Relaxed structures: Sn2Si4C3Ge3

In Sn2Si4C3Ge3, every Sn atom was replaced by Ta or Pb. Each began in the structure of Sn2Si4C3Ge3, and the atoms and the lattice relaxed within its symmetry.

Pb2Si4C3Ge3 (P3m1), held on the lattice of Sn2Si4C3Ge3, relaxed in rev-vdW-DF2 (VASP):
{"group": "P3m1", "cell": {"a": 3.138, "c": 23.475}, "sites": [["C", "1a", 0, 0, 0.2409], ["C", "1b", "1/3", "2/3", 0.3474], ["C", "1b", "1/3", "2/3", 0.874], ["Ge", "1a", 0, 0, 0.4965], ["Ge", "1c", "2/3", "1/3", 0.1083], ["Ge", "1c", "2/3", "1/3", 0.7472], ["Pb", "1a", 0, 0, 0.6336], ["Pb", "1b", "1/3", "2/3", 0.9819], ["Si", "1a", 0, 0, 0.3204], ["Si", "1b", "1/3", "2/3", 0.4272], ["Si", "1c", "2/3", "1/3", 0.2133], ["Si", "1c", "2/3", "1/3", 0.8554]]}
